Computed properties of TlHgF3 (Pm-3m)

TlHgF3 was modelled from CsYbF3 (Pm-3m) by replacing Cs by Tl, then replacing Yb by Hg.

Method
Structure relaxed by HSE06 in the program VASP. Also run on that structure: mBJ+SOC (VASP). Relaxed separately: r2SCAN (VASP) and the machine-learned potential SevenNet-l3i5.

Computing times, on virtual CPUs of a shared Intel Xeon server
Method | k-points | One run
HSE06 (VASP) | 4×4×4 | 5.6 min on 2 CPUs
r2SCAN (VASP) | 6×6×6 | 83 s on 1 CPU
MS1 (VASP) | 6×6×6 | 98 s on 1 CPU
mBJ+SOC (VASP) | 6×6×6 | 4.4 min on 1 CPU
DD-PBE0 (VASP) | 3×3×3 | 87 s on 1 CPU
HSE06+BSE (VASP) | 6×6×6 | 9.5 min on 16 CPUs
SevenNet-l3i5 | n/a | under 1 s on 1 CPU
One run is the wall time to compute the 5-atom cell from scratch, at fixed geometry with those k-points, plus any analysis of its bands, orbitals and charges, which differs between methods. One run of DD-PBE0 (VASP) leaves out the run for its permittivity. Semilocal runs correct the energies, forces and stresses of HSE06 (VASP) for a coarse k-mesh, and a single run's time leaves them out. The time of a method with +BSE in its name includes its semilocal bands and screening, but not the run whose gap it borrows.

A machine-learned potential finds that this structure, once disturbed, distorts and gains at least 31 meV per atom. Optical values are for the mean permittivity over polarisations, from direct transitions, broadened by 0.1 eV or more, and lack excitons, local fields and phonons. They have a k-mesh of their own (16×16×16), which can leave them a few per cent off. For HSE06 they come from its own bands, often on a coarser mesh. The onset of absorption is not the band gap. In tests on known crystals, it was typically 23% too low in PBEsol and 8% too low in r2SCAN, but 9% too high with the hybrid HSE06. In tests on transparent crystals, the index at 589 nm was typically 11% too high in PBEsol and 6% too high in r2SCAN, and 3 or 4% off with the hybrid HSE06. In tests on known crystals, the index and extinction at 193 nm were typically 0.1 off, and at times 0.6. A method whose gap is too narrow can find absorption in a crystal that is really transparent at that wavelength. The HSE06 k-mesh is coarse, which can put its gap about 0.05 eV off.

Structure
data_TlHgF3
_symmetry_space_group_name_H-M 'Pm-3m'
_symmetry_Int_Tables_number 221
_cell_length_a 4.569
_cell_length_b 4.569
_cell_length_c 4.569
_cell_angle_alpha 90
_cell_angle_beta 90
_cell_angle_gamma 90
loop_
_atom_site_label
_atom_site_fract_x
_atom_site_fract_y
_atom_site_fract_z
F1 0 0.5 0.5
Tl1 0 0 0
Hg1 0.5 0.5 0.5

Hg has 6 F at 2.28 Å.

Stability
At 0 K, PBEsol in the program VASP finds it unstable, with imaginary vibration at the zone centre (down to 82i cm⁻¹).

Properties
Property | HSE06 | r2SCAN | mBJ+SOC | SevenNet-l3i5
Band gap (eV) | 3.21 | 1.94 | 3.22 | n/a
Formation energy (eV/atom) | −1.608 | −1.701 | n/a | −1.587
Volume per atom (Å³) | 19.08 | 18.68 | n/a | 19.68
Onset of strong absorption (10 per μm), in eV | 5.22 | 4.02 | n/a | n/a
Reflectance at 589 nm (%) | 7.3 | 10.1 | n/a | n/a
Refractive index at 589 nm | 1.74 | 1.93 | n/a | n/a
Extinction coefficient at 193 nm | 0.61 | 0.49 | n/a | n/a

In HSE06 the gap is indirect; the valence edge is mainly F p and Hg d; the conduction edge is mainly Hg s. The hybrid DD-PBE0 in the program VASP disagrees on the extinction coefficient at 193 nm, giving 0.90. Excitons were added by the Bethe-Salpeter equation (HSE06+BSE, in VASP), on r2SCAN bands moved rigidly to the gap of HSE06. In tests, such excitons' binding energies lay 10 to 90% above those of published calculations. The ions are held still. In a polar crystal their screening weakens the real binding, at times severalfold if it is well under 1 eV. The equation's k-mesh and limited bands can put its refractive index 5% off, or 10% near the absorption edge. HSE06's gap is often 1 to 3 eV too narrow in a wide-gap crystal, and about 1 eV in a thin film, which puts the excitons too low by as much, and an index up to 15% too high. In HSE06+BSE, the lowest direct exciton's binding energy is 0.91 eV, the lowest bright exciton's energy is 4.44 eV, the onset of strong absorption is 4.21 eV and the mean refractive index at 589 nm is 1.98. The binding energy counts from the smallest direct gap, and that exciton is bright.